Relaxed structures: B3P2As

A uniaxial stress strained B3P2As along [100]. Positive strain is tensile. Indices refer to the conventional cell of the ordered crystal (I-4m2). On the cubic axes of the simpler crystal in which P and As aren't told apart, [100] is of the type <110>. The atoms and the rest of the lattice relaxed, so that the only stress is the imposed one.

B3P2As (I-4m2), relaxed in r2SCAN (VASP):
{"group": "I-4m2", "cell": {"a": 3.263, "c": 13.857}, "sites": [["As", "2c", 0, 0.5, 0.25], ["B", "2a", 0, 0, 0], ["B", "4e", 0, 0, 0.3388], ["P", "4f", 0, 0.5, 0.5812]]}

B3P2As (I-4m2), relaxed in LDA (Quantum ESPRESSO):
{"group": "I-4m2", "cell": {"a": 3.236, "c": 13.739}, "sites": [["As", "2c", 0, 0.5, 0.25], ["B", "2a", 0, 0, 0], ["B", "4e", 0, 0, 0.3391], ["P", "4f", 0, 0.5, 0.5811]]}

B3P2As (I-4m2), relaxed in r2SCAN+D3(BJ) (GPAW):
{"group": "I-4m2", "cell": {"a": 3.253, "c": 13.809}, "sites": [["As", "2c", 0, 0.5, 0.25], ["B", "2a", 0, 0, 0], ["B", "4e", 0, 0, 0.3387], ["P", "4f", 0, 0.5, 0.5813]]}

B3P2As (I-4m2), -1% uniaxial strain along [100], relaxed in r2SCAN (VASP):
{"group": "Imm2", "cell": {"a": 3.231, "b": 3.264, "c": 13.886}, "sites": [["As", "2a", 0, 0, 0.7498], ["B", "2b", 0, 0.5, 0.0001], ["B", "2b", 0, 0.5, 0.339], ["B", "2b", 0, 0.5, 0.6613], ["P", "2a", 0, 0, 0.0811], ["P", "2a", 0, 0, 0.4186]]}

B3P2As (I-4m2), -1% uniaxial strain along [100], relaxed in PBEsol (VASP):
{"group": "Imm2", "cell": {"a": 3.224, "b": 3.257, "c": 13.858}, "sites": [["As", "2b", 0, 0.5, 0.7498], ["B", "2a", 0, 0, 0.0001], ["B", "2a", 0, 0, 0.3392], ["B", "2a", 0, 0, 0.6611], ["P", "2b", 0, 0.5, 0.081], ["P", "2b", 0, 0.5, 0.4187]]}

B3P2As (I-4m2), -1% uniaxial strain along [100], relaxed in LDA (Quantum ESPRESSO):
{"group": "Imm2", "cell": {"a": 3.204, "b": 3.237, "c": 13.772}, "sites": [["As", "2a", 0, 0, 0.7498], ["B", "2b", 0, 0.5, 0.0001], ["B", "2b", 0, 0.5, 0.3393], ["B", "2b", 0, 0.5, 0.6611], ["P", "2a", 0, 0, 0.081], ["P", "2a", 0, 0, 0.4187]]}

B3P2As (I-4m2), -1% uniaxial strain along [100], relaxed in r2SCAN+D3(BJ) (GPAW):
{"group": "Imm2", "cell": {"a": 3.22, "b": 3.253, "c": 13.839}, "sites": [["As", "2b", 0, 0.5, 0.7498], ["B", "2a", 0, 0, 0.0001], ["B", "2a", 0, 0, 0.3389], ["B", "2a", 0, 0, 0.6615], ["P", "2b", 0, 0.5, 0.0812], ["P", "2b", 0, 0.5, 0.4186]]}

B3P2As (I-4m2), -0.5% uniaxial strain along [100], relaxed in r2SCAN (VASP):
{"group": "Imm2", "cell": {"a": 3.247, "b": 3.264, "c": 13.872}, "sites": [["As", "2b", 0, 0.5, 0.7499], ["B", "2a", 0, 0, 0.0001], ["B", "2a", 0, 0, 0.3389], ["B", "2a", 0, 0, 0.6612], ["P", "2b", 0, 0.5, 0.0812], ["P", "2b", 0, 0.5, 0.4187]]}

B3P2As (I-4m2), -0.5% uniaxial strain along [100], relaxed in PBEsol (VASP):
{"group": "Imm2", "cell": {"a": 3.24, "b": 3.256, "c": 13.841}, "sites": [["As", "2a", 0, 0, 0.7499], ["B", "2b", 0, 0.5, 0.0001], ["B", "2b", 0, 0.5, 0.3391], ["B", "2b", 0, 0.5, 0.661], ["P", "2a", 0, 0, 0.0811], ["P", "2a", 0, 0, 0.4188]]}

B3P2As (I-4m2), -0.5% uniaxial strain along [100], relaxed in LDA (Quantum ESPRESSO):
{"group": "Imm2", "cell": {"a": 3.22, "b": 3.237, "c": 13.756}, "sites": [["As", "2b", 0, 0.5, 0.7499], ["B", "2a", 0, 0, 0.0001], ["B", "2a", 0, 0, 0.3392], ["B", "2a", 0, 0, 0.661], ["P", "2b", 0, 0.5, 0.081], ["P", "2b", 0, 0.5, 0.4188]]}

B3P2As (I-4m2), -0.5% uniaxial strain along [100], relaxed in r2SCAN+D3(BJ) (GPAW):
{"group": "Imm2", "cell": {"a": 3.236, "b": 3.253, "c": 13.824}, "sites": [["As", "2b", 0, 0.5, 0.7499], ["B", "2a", 0, 0, 0.0001], ["B", "2a", 0, 0, 0.3388], ["B", "2a", 0, 0, 0.6614], ["P", "2b", 0, 0.5, 0.0812], ["P", "2b", 0, 0.5, 0.4187]]}

B3P2As (I-4m2), +0.5% uniaxial strain along [100], relaxed in r2SCAN (VASP):
{"group": "Imm2", "cell": {"a": 3.263, "b": 3.28, "c": 13.842}, "sites": [["As", "2a", 0, 0, 0.7499], ["B", "2b", 0, 0.5, 0.0001], ["B", "2b", 0, 0.5, 0.3389], ["B", "2b", 0, 0.5, 0.6613], ["P", "2a", 0, 0, 0.0812], ["P", "2a", 0, 0, 0.4187]]}

B3P2As (I-4m2), +0.5% uniaxial strain along [100], relaxed in PBEsol (VASP):
{"group": "Imm2", "cell": {"a": 3.256, "b": 3.272, "c": 13.808}, "sites": [["As", "2b", 0, 0.5, 0.7499], ["B", "2a", 0, 0, 0.0001], ["B", "2a", 0, 0, 0.3391], ["B", "2a", 0, 0, 0.661], ["P", "2b", 0, 0.5, 0.0811], ["P", "2b", 0, 0.5, 0.4188]]}

B3P2As (I-4m2), +0.5% uniaxial strain along [100], relaxed in LDA (Quantum ESPRESSO):
{"group": "Imm2", "cell": {"a": 3.236, "b": 3.253, "c": 13.723}, "sites": [["As", "2b", 0, 0.5, 0.7499], ["B", "2a", 0, 0, 0.0001], ["B", "2a", 0, 0, 0.3392], ["B", "2a", 0, 0, 0.661], ["P", "2b", 0, 0.5, 0.081], ["P", "2b", 0, 0.5, 0.4188]]}

B3P2As (I-4m2), +0.5% uniaxial strain along [100], relaxed in r2SCAN+D3(BJ) (GPAW):
{"group": "Imm2", "cell": {"a": 3.252, "b": 3.269, "c": 13.794}, "sites": [["As", "2a", 0, 0, 0.7499], ["B", "2b", 0, 0.5, 0.0001], ["B", "2b", 0, 0.5, 0.3387], ["B", "2b", 0, 0.5, 0.6614], ["P", "2a", 0, 0, 0.0812], ["P", "2a", 0, 0, 0.4187]]}

B3P2As (I-4m2), +1% uniaxial strain along [100], relaxed in r2SCAN (VASP):
{"group": "Imm2", "cell": {"a": 3.263, "b": 3.296, "c": 13.828}, "sites": [["As", "2a", 0, 0, 0.7498], ["B", "2b", 0, 0.5, 0.0001], ["B", "2b", 0, 0.5, 0.3389], ["B", "2b", 0, 0.5, 0.6613], ["P", "2a", 0, 0, 0.0811], ["P", "2a", 0, 0, 0.4186]]}

B3P2As (I-4m2), +1% uniaxial strain along [100], relaxed in PBEsol (VASP):
{"group": "Imm2", "cell": {"a": 3.256, "b": 3.289, "c": 13.792}, "sites": [["As", "2b", 0, 0.5, 0.7498], ["B", "2a", 0, 0, 0.0001], ["B", "2a", 0, 0, 0.3392], ["B", "2a", 0, 0, 0.6611], ["P", "2b", 0, 0.5, 0.081], ["P", "2b", 0, 0.5, 0.4187]]}

B3P2As (I-4m2), +1% uniaxial strain along [100], relaxed in LDA (Quantum ESPRESSO):
{"group": "Imm2", "cell": {"a": 3.236, "b": 3.269, "c": 13.706}, "sites": [["As", "2b", 0, 0.5, 0.7498], ["B", "2a", 0, 0, 0.0001], ["B", "2a", 0, 0, 0.3392], ["B", "2a", 0, 0, 0.6611], ["P", "2b", 0, 0.5, 0.081], ["P", "2b", 0, 0.5, 0.4187]]}

B3P2As (I-4m2), +1% uniaxial strain along [100], relaxed in r2SCAN+D3(BJ) (GPAW):
{"group": "Imm2", "cell": {"a": 3.252, "b": 3.285, "c": 13.779}, "sites": [["As", "2b", 0, 0.5, 0.7498], ["B", "2a", 0, 0, 0.0001], ["B", "2a", 0, 0, 0.3388], ["B", "2a", 0, 0, 0.6615], ["P", "2b", 0, 0.5, 0.0812], ["P", "2b", 0, 0.5, 0.4186]]}

B3P2As (I-4m2), +1% uniaxial strain along [100], other dimensions held, relaxed in r2SCAN (VASP):
{"group": "Imm2", "cell": {"a": 3.263, "b": 3.296, "c": 13.857}, "sites": [["As", "2b", 0, 0.5, 0.7498], ["B", "2a", 0, 0, 0.0001], ["B", "2a", 0, 0, 0.3389], ["B", "2a", 0, 0, 0.6613], ["P", "2b", 0, 0.5, 0.0811], ["P", "2b", 0, 0.5, 0.4186]]}

B3P2As (I-4m2), +1% uniaxial strain along [100], other dimensions held, relaxed in PBEsol (VASP):
{"group": "Imm2", "cell": {"a": 3.256, "b": 3.289, "c": 13.825}, "sites": [["As", "2b", 0, 0.5, 0.7498], ["B", "2a", 0, 0, 0.0001], ["B", "2a", 0, 0, 0.3392], ["B", "2a", 0, 0, 0.6611], ["P", "2b", 0, 0.5, 0.081], ["P", "2b", 0, 0.5, 0.4187]]}

B3P2As (I-4m2), +1% uniaxial strain along [100], other dimensions held, relaxed in LDA (Quantum ESPRESSO):
{"group": "Imm2", "cell": {"a": 3.236, "b": 3.269, "c": 13.74}, "sites": [["As", "2b", 0, 0.5, 0.7498], ["B", "2a", 0, 0, 0.0001], ["B", "2a", 0, 0, 0.3392], ["B", "2a", 0, 0, 0.6611], ["P", "2b", 0, 0.5, 0.081], ["P", "2b", 0, 0.5, 0.4187]]}

B3P2As (I-4m2), +1% uniaxial strain along [100], other dimensions held, relaxed in r2SCAN+D3(BJ) (GPAW):
{"group": "Imm2", "cell": {"a": 3.253, "b": 3.285, "c": 13.809}, "sites": [["As", "2b", 0, 0.5, 0.7498], ["B", "2a", 0, 0, 0.0001], ["B", "2a", 0, 0, 0.3388], ["B", "2a", 0, 0, 0.6615], ["P", "2b", 0, 0.5, 0.0812], ["P", "2b", 0, 0.5, 0.4186]]}
